Cubic Cs2LiMnF6 from first principles

Cs2LiMnF6 was built from K2AgRuF6 (Fm-3m) by replacing Ru by Mn, then replacing Ag by Li, then replacing K by Cs.

How was it computed?
VASP relaxed the cell in PBEsol, with PBE PAW potentials (Li_sv, F, Mn_pv, Cs_sv), a 520 eV cutoff, Gaussian smearing of 0.1 eV. A copy was also relaxed with the machine-learned potential PET-OMat-S.

Computing times, on virtual CPUs of a shared server
Method | k-points | One run
PBEsol (VASP) | 7×7×7 | 4.1 min on 2 CPUs
r2SCAN+rVV10 (VASP) | 7×7×7 | 10 min on 4 CPUs
PET-OMat-S | n/a | under 1 s on 1 CPU
One run is the wall time to compute the 10-atom cell from scratch, at fixed geometry with those k-points, plus any analysis of its bands, orbitals and charges, which differs between methods.

A machine-learned potential finds that this structure, once disturbed, distorts and gains at least 52 meV per atom. The density of states is a broadened average over interpolated bands, and can be 20% or more from the value at the Fermi level itself. PBEsol often misses the gap of magnetic compounds like this one. The formation energy's elemental references include antiferromagnetic fcc Mn. The spins were started parallel, and another order may lie lower.

Where are the atoms?
Cubic, Fm-3m (No. 225), with a = 8.487 Å
F 24e (0, 0, 0.231)
Cs 8c (1/4, 1/4, 1/4)
Mn 4a (0, 0, 0)
Li 4b (0, 0, 1/2)

What does the calculation predict?
Formation energy (eV/atom): PBEsol gives −2.689
Spin moment per atom (μB): PBEsol gives 0.40
Volume per atom (Å³): PBEsol gives 15.28, PET-OMat-S gives 16.47
Density of states at E_F (states/eV per atom): PBEsol gives 0.47

It has no band gap in PBEsol, and the states at the Fermi level are mainly Mn d and F p.

What is known of its stability?
At 0 K, PET-OMat-S finds it unstable, with imaginary vibration at the zone centre (down to 557i cm⁻¹).